Relaxed structures: Ba3CaPd

In Ba3CaPd, one Ca atom in 7 was replaced by Ti or La. All runs used one cell of 35 atoms, in which the atoms and the lattice relaxed.

Ba3CaPd (R-3m), relaxed in r2SCAN:
{"group": "R-3m", "cell": {"a": 8.948, "c": 10.963}, "sites": [["Ba", "9e", 0, 0.5, 0], ["Ca", "3a", 0, 0, 0], ["Pd", "3b", 0, 0, 0.5]]}

Ba3CaPd (R-3m), relaxed in PBEsol:
{"group": "R-3m", "cell": {"a": 8.738, "c": 10.709}, "sites": [["Ba", "9e", 0, 0.5, 0], ["Ca", "3a", 0, 0, 0], ["Pd", "3b", 0, 0, 0.5]]}

Ti substituting for Ca in Ba3CaPd (R-3m), 1 in 7, spin-polarized, relaxed in r2SCAN:
{"group": "R-3", "cell": {"a": 23.588, "c": 10.931}, "sites": [["Ba", "9e", 0, 0.5, 0], ["Ba", "18f", 0.0224, 0.1156, 0.3251], ["Ba", "18f", 0.0224, 0.6168, 0.3406], ["Ba", "18f", 0.0681, 0.8612, 0.0015], ["Ca", "18f", 0.0478, 0.2384, 0.6603], ["Pd", "3b", 0, 0, 0.5], ["Pd", "18f", 0.0484, 0.2388, 0.1661], ["Ti", "3a", 0, 0, 0]]}

Ti substituting for Ca in Ba3CaPd (R-3m), 1 in 7, spin-polarized, relaxed in PBEsol:
{"group": "R-3", "cell": {"a": 22.986, "c": 10.654}, "sites": [["Ba", "9e", 0, 0.5, 0], ["Ba", "18f", 0.0222, 0.1152, 0.3241], ["Ba", "18f", 0.0222, 0.6164, 0.34], ["Ba", "18f", 0.0681, 0.8621, 0.0017], ["Ca", "18f", 0.0472, 0.2387, 0.66], ["Pd", "3b", 0, 0, 0.5], ["Pd", "18f", 0.0478, 0.2385, 0.1667], ["Ti", "3a", 0, 0, 0]]}

La substituting for Ca in Ba3CaPd (R-3m), 1 in 7, relaxed in r2SCAN:
{"group": "R-3", "cell": {"a": 23.649, "c": 10.949}, "sites": [["Ba", "9e", 0, 0.5, 0], ["Ba", "18f", 0.0235, 0.6187, 0.3347], ["Ba", "18f", 0.0236, 0.1184, 0.3317], ["Ba", "18f", 0.0708, 0.8581, 0.0004], ["Ca", "18f", 0.0475, 0.2381, 0.6658], ["La", "3a", 0, 0, 0], ["Pd", "3b", 0, 0, 0.5], ["Pd", "18f", 0.0477, 0.2383, 0.1668]]}

La substituting for Ca in Ba3CaPd (R-3m), 1 in 7, relaxed in PBEsol:
{"group": "R-3", "cell": {"a": 23.083, "c": 10.686}, "sites": [["Ba", "9e", 0, 0.5, 0], ["Ba", "18f", 0.0232, 0.618, 0.3361], ["Ba", "18f", 0.0233, 0.118, 0.331], ["Ba", "18f", 0.0703, 0.8586, 0.0007], ["Ca", "18f", 0.0474, 0.2384, 0.6644], ["La", "3a", 0, 0, 0], ["Pd", "3b", 0, 0, 0.5], ["Pd", "18f", 0.0477, 0.2385, 0.1668]]}
